Relaxed structures: MgSc5Se6

Films of MgSc5Se6 with (010) faces were cut to different thicknesses. Each has the bulk's composition, and bare surfaces. Indices refer to the conventional cell of the ordered crystal (C2/m). On the cubic axes of the simpler crystal in which Mg and Sc aren't told apart, (010) is of the type {110}. The in-plane lattice was held at the bulk's, and all atoms relaxed.

MgSc5Se6 (C2/m), relaxed in PBEsol:
{"group": "C2/m", "cell": {"a": 6.612, "b": 11.484, "c": 6.612, "beta": 109.46}, "sites": [["Mg", "2a", 0, 0, 0], ["Sc", "2d", 0, 0.5, 0.5], ["Sc", "4g", 0, 0.3326, 0], ["Sc", "4h", 0, 0.1676, 0.5], ["Se", "4i", 0.2452, 0, 0.7545], ["Se", "8j", 0.2466, 0.1638, 0.2482]]}

The (010) surface of MgSc5Se6 (C2/m), 5.7 Å film, relaxed in r2SCAN:
12
Lattice="6.6862 -0.0026 0 -2.2248 6.3052 0 0 0 16.8414" pbc="T T F"
Se 4.47 1.59 6.433
Se -0.008 4.712 6.433
Sc 0 0 6.738
Sc 2.231 3.151 6.738
Sc 3.343 -0.001 8.421
Se 1.127 1.568 8.421
Mg -1.112 3.153 8.421
Se 3.335 4.735 8.421
Sc 0 0 10.104
Sc 2.231 3.151 10.104
Se 4.47 1.59 10.409
Se -0.008 4.712 10.409

The (010) surface of MgSc5Se6 (C2/m), 5.7 Å film, relaxed in PBEsol:
12
Lattice="6.6114 -0.003 0 -2.2002 6.2364 0 0 0 16.8414" pbc="T T F"
Se 4.418 1.57 6.435
Se -0.007 4.664 6.435
Sc 0 0 6.743
Sc 2.206 3.117 6.743
Sc 3.306 -0.001 8.421
Se 1.116 1.549 8.421
Mg -1.1 3.118 8.421
Se 3.296 4.684 8.421
Sc 0 0 10.099
Sc 2.206 3.117 10.099
Se 4.418 1.57 10.406
Se -0.007 4.664 10.406

The (010) surface of MgSc5Se6 (C2/m), 11.5 Å film, relaxed in r2SCAN:
24
Lattice="6.6864 -0.0026 0 -2.2248 6.305 0 0 0 22.5806" pbc="T T F"
Se 4.448 1.559 6.322
Se 0.013 4.744 6.322
Sc 2.231 3.151 6.747
Sc 0 0 6.753
Mg -1.112 3.153 8.059
Sc 3.343 -0.001 8.265
Se 1.094 1.596 8.481
Se 3.367 4.706 8.481
Se 4.474 1.606 10.249
Se -0.012 4.697 10.249
Sc 0 0 10.329
Sc 2.231 3.151 10.342
Sc 3.343 -0.001 12.239
Se 1.1 1.544 12.331
Sc -1.112 3.153 12.252
Se 3.361 4.758 12.331
Se 4.48 1.554 14.1
Se -0.018 4.749 14.1
Sc 2.231 3.151 14.315
Mg 0 0 14.522
Sc 3.343 -0.001 15.833
Sc -1.112 3.153 15.827
Se 1.126 1.591 16.259
Se 3.336 4.711 16.259

The (010) surface of MgSc5Se6 (C2/m), 11.5 Å film, relaxed in PBEsol:
24
Lattice="6.6114 -0.003 0 -2.2002 6.2364 0 0 0 22.5806" pbc="T T F"
Se 4.388 1.525 6.349
Se 0.023 4.709 6.349
Sc 0 0 6.812
Sc 2.206 3.117 6.8
Mg -1.1 3.118 8.074
Sc 3.306 -0.001 8.314
Se 1.087 1.581 8.531
Se 3.324 4.653 8.531
Se 4.431 1.6 10.244
Se -0.02 4.633 10.244
Sc 0 0 10.359
Sc 2.206 3.117 10.392
Sc 3.306 -0.001 12.189
Sc -1.1 3.118 12.222
Se 1.08 1.515 12.337
Se 3.331 4.719 12.337
Se 4.424 1.534 14.05
Se -0.013 4.699 14.05
Sc 2.206 3.117 14.267
Mg 0 0 14.506
Sc 3.306 -0.001 15.78
Sc -1.1 3.118 15.768
Se 1.124 1.59 16.232
Se 3.288 4.643 16.232

The (010) surface of MgSc5Se6 (C2/m), 17.2 Å film, relaxed in r2SCAN:
36
Lattice="6.6864 -0.0026 0 -2.2248 6.305 0 0 0 28.3198" pbc="T T F"
Se 4.446 1.555 6.299
Se 0.015 4.748 6.299
Sc 0 0 6.719
Sc 2.231 3.151 6.719
Mg -1.112 3.153 8.024
Sc 3.343 -0.001 8.258
Se 1.09 1.597 8.435
Se 3.371 4.706 8.435
Se 4.47 1.607 10.243
Se -0.009 4.695 10.243
Sc 0 0 10.28
Sc 2.231 3.151 10.288
Sc 3.343 -0.001 12.231
Sc -1.112 3.153 12.244
Se 1.106 1.553 12.263
Se 3.356 4.75 12.263
Mg 0 0 14.16
Se 4.499 1.539 14.16
Sc 2.231 3.151 14.16
Se -0.038 4.763 14.16
Sc 3.343 -0.001 16.089
Se 1.106 1.553 16.056
Sc -1.112 3.153 16.076
Se 3.356 4.75 16.056
Sc 0 0 18.04
Sc 2.231 3.151 18.032
Se 4.47 1.607 18.076
Se -0.009 4.695 18.076
Se 1.09 1.597 19.884
Se 3.371 4.706 19.884
Sc 3.343 -0.001 20.062
Mg -1.112 3.153 20.295
Sc 0 0 21.601
Sc 2.231 3.151 21.601
Se 4.446 1.555 22.021
Se 0.015 4.748 22.021

The (010) surface of MgSc5Se6 (C2/m), 17.2 Å film, relaxed in PBEsol:
36
Lattice="6.6114 -0.003 0 -2.2002 6.2364 0 0 0 28.3198" pbc="T T F"
Se 4.387 1.523 6.361
Se 0.025 4.711 6.361
Sc 0 0 6.805
Sc 2.206 3.117 6.804
Mg -1.1 3.118 8.082
Sc 3.306 -0.001 8.339
Se 1.082 1.578 8.513
Se 3.329 4.655 8.513
Sc 0 0 10.339
Se 4.429 1.6 10.278
Se -0.018 4.633 10.278
Sc 2.206 3.117 10.353
Sc 3.306 -0.001 12.228
Se 1.094 1.536 12.286
Sc -1.1 3.118 12.264
Se 3.317 4.697 12.286
Mg 0 0 14.16
Se 4.439 1.52 14.16
Sc 2.206 3.117 14.16
Se -0.028 4.714 14.16
Se 1.094 1.536 16.033
Se 3.317 4.697 16.033
Sc 3.306 -0.001 16.092
Sc -1.1 3.118 16.056
Sc 0 0 17.981
Se 4.429 1.6 18.042
Sc 2.206 3.117 17.967
Se -0.018 4.633 18.042
Se 1.082 1.578 19.807
Se 3.329 4.655 19.807
Sc 3.306 -0.001 19.981
Mg -1.1 3.118 20.238
Sc 0 0 21.515
Sc 2.206 3.117 21.516
Se 4.387 1.523 21.958
Se 0.025 4.711 21.958
